Relaxed structures: S

The crystal structure of S was changed from Pm-3m to R-3m, P3121 or P3221. The composition was held, and the atoms and the lattice relaxed within each structure's symmetry.

S (Pm-3m), relaxed in PBE+D3(BJ) (GPAW):
{"group": "Pm-3m", "cell": {"a": 2.544}, "sites": [["S", "1a", 0, 0, 0]]}
